Ga3BNSb3 (Cm)

Ga3BNSb3 was built from Ga3BNAs3 (Cm; itself made from GaAs by substitution) by replacing As by Sb.

Method
Our DFT code relaxed the cell in r2SCAN, with our DFT code's soft PAW datasets, plane waves to 500 eV, Gaussian smearing of 0.1 eV. A copy was also relaxed with PBEsol (our DFT code) and the machine-learned potential MACE-MPA-0.

Computing times, on virtual CPUs of a shared AMD EPYC server
Method | k-points | One run
r2SCAN (our DFT code) | 10×10×6 | 4.5 min on 1 CPU
PBEsol (our DFT code) | 10×10×6 | 3.3 min on 1 CPU
v2-sregTM (VASP) | 10×10×6 | not given
r2SCAN+SOC (our DFT code) | 10×10×6 | 1.8 min on 6 CPUs
HSE06 (our DFT code) | 10×10×6 | 98 s on 16 CPUs
MACE-MPA-0 | n/a | under 1 s on 1 CPU
One run is the wall time to compute the 8-atom cell from scratch, at fixed geometry with those k-points, plus any analysis of its bands, orbitals and charges, which differs between methods.

A machine-learned potential finds that this structure, once disturbed, distorts and gains at least 90 meV per atom. The density of states is a broadened average over interpolated bands, and can be 20% or more from the value at the Fermi level itself.

Structure
{"space_group": "Cm (No. 8)", "abc_angstrom": [12.803, 3.937, 7.054], "angles": [90, 99.77, 90], "sites": [["B", "2a", 0.2657, 0, 0.6713], ["N", "2a", 0.3077, 0, 0.4907], ["Ga", "2a", 0.0103, 0, 0.9832], ["Ga", "2a", 0.4613, 0, 0.5091], ["Ga", "2a", 0.766, 0, 0.3258], ["Sb", "2a", 0.8026, 0, 0.8909], ["Sb", "2a", 0.0801, 0, 0.6674], ["Sb", "2a", 0.5563, 0, 0.2116]]}

Stability
At 0 K, r2SCAN finds it unstable, with imaginary vibration at the zone centre (down to 56i cm⁻¹), though PBEsol finds no imaginary vibration at the zone centre. In r2SCAN it is unstable against its elements.

Properties
Property | r2SCAN | PBEsol | MACE-MPA-0
Formation energy (eV/atom) | 0.123 | 0.151 | 0.087
Volume per atom (Å³) | 21.90 | 21.47 | 22.77
Bulk modulus (GPa) | n/a | 56 | 33
Density of states at E_F (states/eV per atom) | 0.21 | 0.27 | n/a
Shear modulus (GPa) | n/a | 22 | 10
Debye temperature from elasticity (K) | n/a | 236 | 160

It has no band gap in r2SCAN. It has none in HSE06 either.